Relaxed structures: SrNi4SbAs2

One point defect at a time was put into SrNi4SbAs2: Sr interstitial; O interstitial. The perfect cell has 32 atoms. Its lattice was held, and the atoms relaxed.

SrNi4SbAs2 (P4/mmm), relaxed in r2SCAN:
{"group": "P4/mmm", "cell": {"a": 3.945, "c": 9.081}, "sites": [["As", "2h", 0.5, 0.5, 0.193], ["Ni", "4i", 0, 0.5, 0.3243], ["Sb", "1b", 0, 0, 0.5], ["Sr", "1a", 0, 0, 0]]}

SrNi4SbAs2 (P4/mmm), relaxed in PBEsol:
{"group": "P4/mmm", "cell": {"a": 3.935, "c": 8.876}, "sites": [["As", "2h", 0.5, 0.5, 0.188], ["Ni", "4i", 0, 0.5, 0.3218], ["Sb", "1b", 0, 0, 0.5], ["Sr", "1a", 0, 0, 0]]}

SrNi4SbAs2 (P4/mmm), relaxed in r2SCAN+rVV10:
{"group": "P4/mmm", "cell": {"a": 3.928, "c": 9.032}, "sites": [["As", "2h", 0.5, 0.5, 0.1914], ["Ni", "4i", 0, 0.5, 0.324], ["Sb", "1b", 0, 0, 0.5], ["Sr", "1a", 0, 0, 0]]}

A neutral Sr interstitial in SrNi4SbAs2 (P4/mmm), 32-atom cell, relaxed in r2SCAN:
{"group": "I4/mmm", "cell": {"a": 7.89, "c": 18.163}, "sites": [["As", "4e", 0, 0, 0.1512], ["As", "4e", 0, 0, 0.3372], ["As", "8g", 0, 0.5, 0.1644], ["Ni", "16n", 0, 0.2575, 0.0943], ["Ni", "16n", 0, 0.2578, 0.4017], ["Sb", "8h", 0.2311, 0.2311, 0], ["Sr", "2b", 0, 0, 0.5], ["Sr", "8f", 0.25, 0.25, 0.25]]}

A neutral Sr interstitial in SrNi4SbAs2 (P4/mmm), 32-atom cell, relaxed in PBEsol:
{"group": "I4/mmm", "cell": {"a": 7.87, "c": 17.752}, "sites": [["As", "4e", 0, 0, 0.1552], ["As", "4e", 0, 0, 0.3354], ["As", "8g", 0, 0.5, 0.1682], ["Ni", "16n", 0, 0.257, 0.0967], ["Ni", "16n", 0, 0.259, 0.4014], ["Sb", "8h", 0.231, 0.231, 0], ["Sr", "2b", 0, 0, 0.5], ["Sr", "8f", 0.25, 0.25, 0.25]]}

A neutral Sr interstitial in SrNi4SbAs2 (P4/mmm), 32-atom cell, relaxed in r2SCAN+rVV10:
{"group": "I4/mmm", "cell": {"a": 7.856, "c": 18.065}, "sites": [["As", "4e", 0, 0, 0.153], ["As", "4e", 0, 0, 0.3372], ["As", "8g", 0, 0.5, 0.1654], ["Ni", "16n", 0, 0.2569, 0.095], ["Ni", "16n", 0, 0.2587, 0.4023], ["Sb", "8h", 0.2306, 0.2306, 0], ["Sr", "2b", 0, 0, 0.5], ["Sr", "8f", 0.25, 0.25, 0.25]]}

A neutral O interstitial in SrNi4SbAs2 (P4/mmm), 32-atom cell, relaxed in r2SCAN:
33
Lattice="0 7.8904 0 -7.8904 0 0 3.9452 3.9452 9.0815" pbc="T T T"
O -1.913 7.381 0.861
As -5.858 1.92 1.724
As -5.858 5.933 1.713
As -1.913 2.221 1.816
As -1.913 5.712 1.789
Ni -1.913 7.961 2.719
Ni -5.858 3.929 2.838
Ni -3.906 2.07 2.92
Ni 0.08 2.07 2.92
Ni -3.897 5.862 2.945
Ni 0.072 5.862 2.945
Ni -5.858 7.864 2.994
Ni -1.913 3.934 3.322
Sb -3.759 7.924 4.437
Sb -0.067 7.924 4.437
Sb -4.032 3.951 4.602
Sb 0.206 3.951 4.602
Ni 2.032 7.844 5.876
Ni -1.913 4.043 6.011
Ni -3.886 5.995 6.078
Ni 0.06 5.995 6.078
Ni -3.899 9.823 6.101
Ni 0.074 9.823 6.101
Ni -1.913 7.954 6.193
Ni 2.032 3.898 6.299
As -1.913 5.964 7.288
As 2.032 5.983 7.277
As 2.032 9.701 7.282
As -1.913 9.972 7.253
Sr -3.824 4.003 8.988
Sr -0.002 4.003 8.988
Sr -3.864 7.896 9.035
Sr 0.039 7.896 9.035

A neutral O interstitial in SrNi4SbAs2 (P4/mmm), 32-atom cell, relaxed in PBEsol:
33
Lattice="0 7.87 0 -7.87 0 0 3.935 3.935 8.8758" pbc="T T T"
O -1.908 7.354 0.777
As -5.843 5.929 1.637
As -5.843 1.891 1.654
As -1.908 2.22 1.702
As -1.908 5.695 1.738
Ni -1.908 7.953 2.621
Ni -5.843 3.913 2.716
Ni -3.885 2.062 2.823
Ni 0.069 2.062 2.823
Ni -3.896 5.863 2.878
Ni 0.08 5.863 2.878
Ni -5.843 7.833 2.948
Ni -1.908 3.911 3.237
Sb -3.721 7.92 4.346
Sb -0.095 7.92 4.346
Sb -4.046 3.935 4.493
Sb 0.23 3.935 4.493
Ni 2.027 7.809 5.728
Ni -1.908 4.042 5.864
Ni -3.869 5.976 5.944
Ni 0.053 5.976 5.944
Ni -3.89 9.806 6.001
Ni 0.074 9.806 6.001
Ni -1.908 7.951 6.12
Ni 2.027 3.856 6.204
As 2.027 5.962 7.133
As -1.908 9.975 7.141
As -1.908 5.943 7.163
As 2.027 9.637 7.168
Sr -3.803 3.999 8.788
Sr -0.013 3.999 8.788
Sr -3.85 7.876 8.835
Sr 0.034 7.876 8.835

A neutral O interstitial in SrNi4SbAs2 (P4/mmm), 32-atom cell, relaxed in r2SCAN+rVV10:
33
Lattice="0 7.856 0 -7.856 0 0 3.928 3.928 9.0324" pbc="T T T"
O -1.904 7.345 0.845
As -5.832 1.907 1.704
As -5.832 5.914 1.692
As -1.904 2.213 1.787
As -1.904 5.678 1.765
Ni -1.904 7.927 2.696
Ni -5.832 3.913 2.807
Ni -3.886 2.059 2.899
Ni 0.077 2.059 2.899
Ni -3.879 5.84 2.928
Ni 0.07 5.84 2.928
Ni -5.832 7.83 2.989
Ni -1.904 3.915 3.304
Sb -3.733 7.892 4.417
Sb -0.076 7.892 4.417
Sb -4.024 3.932 4.575
Sb 0.215 3.932 4.575
Ni 2.024 7.811 5.839
Ni -1.904 4.022 5.972
Ni -3.87 5.966 6.045
Ni 0.061 5.966 6.045
Ni -3.882 9.784 6.075
Ni 0.074 9.784 6.075
Ni -1.904 7.92 6.176
Ni 2.024 3.881 6.279
As -1.904 9.932 7.231
As -1.904 5.931 7.257
As 2.024 5.963 7.252
As 2.024 9.655 7.26
Sr -3.801 3.987 8.94
Sr -0.008 3.987 8.94
Sr -3.843 7.861 8.986
Sr 0.034 7.861 8.986
